Crystal record: PuZnGa (Imma)

This crystal was built from PuAl2 (Fd-3m) by replacing Al by In, then replacing In by Zn, then replacing 50% of the Zn by Ga in an ordered pattern.

Method
The geometry is from PBEsol (VASP, 450 eV cutoff) under symmetry constraints. Single-point runs followed with the hybrid HSE06 (our DFT code).

Computing times, on virtual CPUs of a shared AMD EPYC server
Method | k-points | One run
PBEsol (VASP) | 8×8×8 | not given
TM (VASP) | 8×8×8 | not given
r2SCAN (our DFT code) | 8×8×8 | 72 s on 2 CPUs
HSE06 (our DFT code) | 7×7×7 | 8.6 min on 16 CPUs
One run is the wall time to compute the 6-atom cell from scratch, at fixed geometry with those k-points, plus any analysis of its bands, orbitals and charges, which differs between methods.

In compounds of U, Np and Pu the orbital moment opposes the spin and is usually the larger, so a spin moment doesn't compare with a measured moment. Several 5f metals to which DFT gives moments, such as δ-Pu and UAl2, really have no magnetic order. Spin-orbit coupling is strong in a 5f shell, and a method leaves it out unless its name or settings say otherwise. Spin-orbit coupling splits 5f bands by about 1 eV, so the gaps, masses and densities of states of a method without it are rough. Energies that count from Pu use its fcc form with parallel spins, and not the stable α phase. PBEsol: Without a Hubbard U, the 5f levels lie too near the Fermi level, and PBEsol's volumes for magnetic 5f compounds are typically 4 to 5% below the measured ones. HSE06: A partly filled 5f shell can settle in one of several states, which need not be the lowest, nor the same in every cell. HSE06 tends to make a metal's bands too wide and its moments too large, so a GGA is often nearer to measurement. The density of states is a broadened average over interpolated bands, and can be 20% or more from the value at the Fermi level itself. Bulk PuZnGa was computed with parallel spins. At its relaxed geometry under PBEsol, one antiparallel start ends about 160 meV per magnetic atom higher, and no other order was tried.

Structure
The crystal is orthorhombic (Imma). Its primitive cell in extended XYZ format, in Å:
6
Lattice="0.1255 3.7857 3.7789 3.9044 0 3.9044 3.7789 3.7857 0.1255" pbc="T T T"
Ga 2.928 0.946 2.928
Ga 0.976 0.946 0.976
Zn 2.866 2.839 1.039
Zn 1.039 2.839 2.866
Pu 5.857 5.78 5.857
Pu 3.904 3.684 3.904

Properties
Method | Formation energy (eV/atom) | Spin moment per atom (μB) | Volume per atom (Å³) | Density of states within 0.4 eV of E_F (states/eV per atom)
PBEsol | −0.404 | 1.77 | 18.00 | 1.60
HSE06 | n/a | 1.84 | n/a | 0.53

It has no band gap in PBEsol, and the states at the Fermi level are mainly Pu f. It has none in HSE06 either.

Stability
At 0 K, the machine-learned potential PET-OMat-S finds no imaginary vibration in a supercell of 48 atoms. Its PBEsol energy of mixing from PuZn2 and PuGa2 in the Fd-3m structure is −33 meV/atom.